Relaxed structures from a DFT study of Ca on Ga's site in GaN (P63mc)

They can include metastable forms and reference structures, such as a clean host or a free molecule. Learned potentials proposed many of the starting structures, and made any amorphous part.

A periodic cell (CaGa35N36, net moment 1 μB), relaxed in DD-RSH-CAM:
72
Lattice="9.5516 0 0 4.7758 8.2719 0 0 0 10.3689" pbc="T T T"
Ga 3.209 1.842 0.001
Ga 6.291 1.886 0.044
Ga 7.992 4.631 0.003
Ga 12.728 7.258 0.04
Ga 6.424 7.353 0.003
N 4.789 4.601 1.947
N 9.562 7.355 1.943
N 3.194 1.842 1.956
N 6.38 1.842 1.976
N 7.976 4.597 1.961
N 11.152 4.597 1.956
N 6.38 7.361 1.96
N 12.745 7.359 1.973
N 9.553 1.834 2.136
Ga 1.596 0.928 2.629
Ga 4.776 0.915 2.592
Ga 3.194 3.682 2.584
Ga 6.382 3.692 2.594
Ga 9.563 3.669 2.627
Ga 4.796 6.437 2.592
Ga 7.972 6.437 2.589
Ga 11.142 6.43 2.592
Ga 7.974 0.925 2.657
N 4.786 0.921 4.538
N 3.205 3.687 4.534
N 6.377 3.686 4.541
N 4.79 6.437 4.54
N 7.976 6.441 4.538
N 11.152 6.438 4.539
N 1.614 0.921 4.589
N 7.956 0.916 4.608
N 9.565 3.69 4.589
Ga 9.567 1.845 5.199
Ga 3.204 1.853 5.173
Ga 6.359 1.853 5.175
Ga 4.788 4.602 5.184
Ga 7.968 4.608 5.18
Ga 11.165 4.602 5.176
Ga 6.385 7.35 5.179
Ga 12.744 7.336 5.175
Ga 9.562 7.357 5.18
N 3.203 1.856 7.112
N 6.341 1.854 7.12
N 4.784 4.599 7.141
N 7.951 4.604 7.12
N 11.169 4.597 7.115
N 6.375 7.333 7.118
N 12.737 7.319 7.121
N 9.556 7.352 7.136
N 9.552 1.831 7.207
Ga 7.914 0.891 7.653
Ga 1.651 0.894 7.753
Ga 4.765 0.92 7.769
Ga 3.193 3.679 7.776
Ga 6.377 3.686 7.771
Ga 9.56 3.729 7.76
Ga 4.79 6.436 7.771
Ga 7.963 6.431 7.782
Ga 11.141 6.418 7.77
N 7.633 0.735 9.605
N 1.805 0.825 9.65
N 4.801 0.915 9.721
N 3.209 3.687 9.734
N 6.394 3.686 9.734
N 9.574 3.881 9.655
N 7.972 6.433 9.727
N 11.15 6.443 9.722
N 4.797 6.458 9.733
Ca 9.492 1.782 10.271
Ga 4.794 4.609 10.367
Ga 11.155 4.605 10.368
Ga 9.55 7.349 10.358
